BaCuNiSb2 (I-4m2)

BaCuNiSb2 was derived from BaCuNiAs2 (I-4m2; itself made from BaCu2As2 by substitution) by replacing As by Sb.

Method
PBE: plane-wave DFT (VASP), gave the structure
MACE-MPA-0: machine-learned potential, relaxed for itself

Computing times, on virtual CPUs of a shared server
Method | k-points | One run
PBE (VASP) | 9×9×9 | 3.1 min on 2 CPUs
MACE-MPA-0 | n/a | under 1 s on 1 CPU
One run is the wall time to compute the 5-atom cell from scratch, at fixed geometry with those k-points, plus any analysis of its bands, orbitals and charges, which differs between methods.

A machine-learned potential finds that this structure, once disturbed, distorts and gains at least 31 meV per atom. The density of states is a broadened average over interpolated bands, and can be 20% or more from the value at the Fermi level itself. The properties listed below are for a state with no moment on Ni.

Structure
The crystal is tetragonal (I-4m2). Its primitive cell in fractional coordinates:
a, b, c = 4.601, 4.601, 6.503 Å; α, β, γ = 110.72°, 110.72°, 90°
Ni 0.25 0.75 0.5
Cu 0.75 0.25 0.5
Sb 0.3595 0.3595 0.7191
Sb 0.6405 0.6405 0.2809
Ba 0 0 0

Properties
Method | Formation energy (eV/atom) | Volume per atom (Å³) | Density of states at E_F (states/eV per atom)
PBE | −0.472 | 23.84 | 0.42
MACE-MPA-0 | −0.469 | 23.83 | n/a

It has no band gap in PBE.

Stability
At 0 K, MACE-MPA-0 finds it unstable, with imaginary vibration at the zone centre (down to 58i cm⁻¹).